Relaxed structures: Ti2Ru3Al

Films of Ti2Ru3Al were cut with (110) or (101) faces. Each has the bulk's composition, and bare surfaces. Indices refer to the conventional cell of the ordered crystal (P4/mmm). On the cubic axes of the simpler crystal in which Al and Ti aren't told apart, (110) is of the type {110} and (101) is of the type {310}. The in-plane lattice was held at the bulk's, and all atoms relaxed.

Ti2Ru3Al (P4/mmm), relaxed in r2SCAN (VASP):
{"group": "P4/mmm", "cell": {"a": 3.049, "c": 9.083}, "sites": [["Al", "1b", 0, 0, 0.5], ["Ru", "1c", 0.5, 0.5, 0], ["Ru", "2h", 0.5, 0.5, 0.3353], ["Ti", "2g", 0, 0, 0.1721]]}

Ti2Ru3Al (P4/mmm), relaxed in N12 (VASP):
{"group": "P4/mmm", "cell": {"a": 3.032, "c": 9.027}, "sites": [["Al", "1b", 0, 0, 0.5], ["Ru", "1c", 0.5, 0.5, 0], ["Ru", "2h", 0.5, 0.5, 0.3344], ["Ti", "2g", 0, 0, 0.1721]]}

The (110) surface of Ti2Ru3Al (P4/mmm), 8.6 Å film, relaxed in r2SCAN (VASP):
24
Lattice="9.0831 0 0 0 4.3113 0 0 0 19.4262" pbc="T T F"
Ti 1.571 2.156 6.493
Al 4.542 2.156 6.517
Ti 7.512 2.156 6.493
Ru 0 0 6.569
Ru 3.084 0 6.58
Ru 5.999 0 6.58
Ti 1.559 0 8.605
Ti 7.524 0 8.605
Ru 0 2.156 8.617
Ru 3.024 2.156 8.649
Ru 6.059 2.156 8.649
Al 4.542 0 8.676
Ru 0 0 10.81
Ru 3.024 0 10.777
Ru 6.059 0 10.777
Ti 1.559 2.156 10.821
Al 4.542 2.156 10.751
Ti 7.524 2.156 10.821
Ru 3.084 2.156 12.846
Ru 5.999 2.156 12.846
Ti 1.571 0 12.934
Al 4.542 0 12.909
Ti 7.512 0 12.934
Ru 0 2.156 12.857

The (110) surface of Ti2Ru3Al (P4/mmm), 8.6 Å film, relaxed in PBEsol (GPAW):
24
Lattice="9.0335 0 0 0 4.2882 0 0 0 19.4262" pbc="T T F"
Ti 1.561 2.144 6.505
Al 4.517 2.144 6.475
Ti 7.472 2.144 6.505
Ru 0 0 6.594
Ru 3.055 0 6.597
Ru 5.979 0 6.597
Ti 1.549 0 8.612
Ti 7.485 0 8.612
Ru 0 2.144 8.62
Ru 3.004 2.144 8.648
Ru 6.03 2.144 8.648
Al 4.517 0 8.678
Al 4.517 2.144 10.748
Ru 0 0 10.806
Ru 3.004 0 10.779
Ru 6.03 0 10.779
Ti 1.549 2.144 10.814
Ti 7.485 2.144 10.814
Ru 0 2.144 12.832
Ru 3.055 2.144 12.829
Ru 5.979 2.144 12.829
Ti 1.561 0 12.921
Ti 7.472 0 12.921
Al 4.517 0 12.951

The (110) surface of Ti2Ru3Al (P4/mmm), 8.6 Å film, relaxed in N12 (VASP):
24
Lattice="9.0267 0 0 0 4.2881 0 0 0 19.4262" pbc="T T F"
Ti 1.567 2.144 6.506
Al 4.513 2.144 6.502
Ti 7.46 2.144 6.506
Ru 0 0 6.593
Ru 3.06 0 6.609
Ru 5.967 0 6.609
Ti 1.545 0 8.61
Ti 7.482 0 8.61
Ru 0 2.144 8.613
Ru 2.992 2.144 8.644
Ru 6.035 2.144 8.644
Al 4.513 0 8.702
Al 4.513 2.144 10.724
Ru 0 0 10.814
Ru 2.992 0 10.782
Ru 6.035 0 10.782
Ti 1.545 2.144 10.817
Ti 7.482 2.144 10.817
Ru 0 2.144 12.833
Ru 3.06 2.144 12.817
Ru 5.967 2.144 12.817
Ti 1.567 0 12.92
Al 4.513 0 12.925
Ti 7.46 0 12.92

The (101) surface of Ti2Ru3Al (P4/mmm), 8.6 Å film, relaxed in r2SCAN (VASP):
18
Lattice="9.581 0 0 0 3.0486 0 0 0 20.6644" pbc="T T F"
Ti 1.303 0 6.605
Ru 6.284 1.524 6.694
Ru 9.173 1.524 7.397
Al 4.343 0 7.523
Ru 2.416 1.524 8.325
Ti 7.117 0 8.351
Ti 0.478 0 9.398
Ru 5.23 1.524 9.429
Al 3.335 0 10.332
Ru 8.126 1.524 10.332
Ru 1.44 1.524 11.236
Ti 6.193 0 11.266
Ti 9.135 0 12.314
Ru 4.255 1.524 12.34
Al 2.328 0 13.141
Ru 7.079 1.524 13.268
Ru 0.387 1.524 13.971
Ti 5.368 0 14.059

The (101) surface of Ti2Ru3Al (P4/mmm), 8.6 Å film, relaxed in PBEsol (GPAW):
18
Lattice="9.5288 0 0 0 3.0322 0 0 0 20.6644" pbc="T T F"
Ti 1.293 0 6.628
Ru 6.297 1.516 6.707
Ru 9.121 1.516 7.416
Al 4.327 0 7.484
Ru 2.404 1.516 8.338
Ti 7.086 0 8.372
Ti 0.478 0 9.408
Ru 5.206 1.516 9.422
Al 3.317 0 10.332
Ru 8.082 1.516 10.332
Ru 1.428 1.516 11.243
Ti 6.156 0 11.256
Ti 9.078 0 12.292
Ru 4.231 1.516 12.326
Al 2.308 0 13.18
Ru 7.042 1.516 13.248
Ti 5.341 0 14.036
Ru 0.337 1.516 13.958

The (101) surface of Ti2Ru3Al (P4/mmm), 8.6 Å film, relaxed in N12 (VASP):
18
Lattice="9.5224 0 0 0 3.0322 0 0 0 20.6644" pbc="T T F"
Ti 1.299 0 6.624
Ru 6.244 1.516 6.716
Ru 9.12 1.516 7.398
Al 4.292 0 7.538
Ti 7.07 0 8.355
Ru 2.383 1.516 8.358
Ti 0.459 0 9.408
Ru 5.211 1.516 9.437
Al 3.315 0 10.332
Ru 8.076 1.516 10.332
Ru 1.419 1.516 11.227
Ti 6.171 0 11.256
Ti 9.083 0 12.31
Ru 4.247 1.516 12.306
Al 2.338 0 13.126
Ru 7.033 1.516 13.267
Ru 0.386 1.516 13.948
Ti 5.332 0 14.04
